Relaxed structures: NaYBi

Films of NaYBi with (100) faces were cut to different thicknesses. Each has the bulk's composition, and bare surfaces. Indices refer to the conventional cell of the ordered crystal (I4/mmm). The in-plane lattice was held at the bulk's, and all atoms relaxed.

NaYBi (I4/mmm), relaxed in PBE (Quantum ESPRESSO):
{"group": "I4/mmm", "cell": {"a": 4.487, "c": 17.609}, "sites": [["Bi", "4e", 0, 0, 0.146], ["Na", "4c", 0, 0.5, 0], ["Y", "4e", 0, 0, 0.325]]}

The (100) surface of NaYBi (I4/mmm), 4.5 Å film, relaxed in PBE (Quantum ESPRESSO):
12
Lattice="17.6105 0 0 0 4.487 0 0 0 15.2426" pbc="T T F"
Na 8.805 0 6.133
Na 0 0 6.228
Bi 6.253 2.243 6.496
Bi 11.358 2.243 6.496
Y 3.147 2.243 6.78
Y 14.463 2.243 6.78
Y 5.658 0 8.463
Y 11.953 0 8.463
Bi 2.552 0 8.746
Bi 15.058 0 8.746
Na 8.805 2.243 9.015
Na 0 2.243 9.11

The (100) surface of NaYBi (I4/mmm), 6.7 Å film, relaxed in PBE (Quantum ESPRESSO):
18
Lattice="17.6105 0 0 0 4.487 0 0 0 17.4853" pbc="T T F"
Na 8.805 0 5.717
Na 0 0 5.829
Bi 6.37 2.243 6.436
Bi 11.241 2.243 6.436
Y 3.381 2.243 6.775
Y 14.23 2.243 6.775
Bi 2.458 0 8.743
Y 5.725 0 8.743
Y 11.885 0 8.743
Bi 15.152 0 8.743
Na 0 2.243 8.743
Na 8.805 2.243 8.743
Y 3.381 2.243 10.711
Y 14.23 2.243 10.711
Bi 6.37 2.243 11.049
Bi 11.241 2.243 11.049
Na 0 0 11.656
Na 8.805 0 11.768

The (100) surface of NaYBi (I4/mmm), 9.0 Å film, relaxed in PBE (Quantum ESPRESSO):
24
Lattice="17.6105 0 0 0 4.487 0 0 0 19.7279" pbc="T T F"
Na 0 0 5.664
Na 8.805 0 5.899
Bi 6.321 2.243 6.537
Bi 11.289 2.243 6.537
Y 3.335 2.243 6.813
Y 14.275 2.243 6.813
Na 0 2.243 8.383
Na 8.805 2.243 8.59
Bi 2.458 0 8.733
Y 5.677 0 8.75
Y 11.934 0 8.75
Bi 15.152 0 8.733
Y 3.128 2.243 10.978
Bi 6.347 2.243 10.995
Bi 11.264 2.243 10.995
Y 14.482 2.243 10.978
Na 0 0 11.138
Na 8.805 0 11.345
Y 5.47 0 12.915
Y 12.141 0 12.915
Bi 2.484 0 13.19
Bi 15.127 0 13.19
Na 0 2.243 13.829
Na 8.805 2.243 14.064
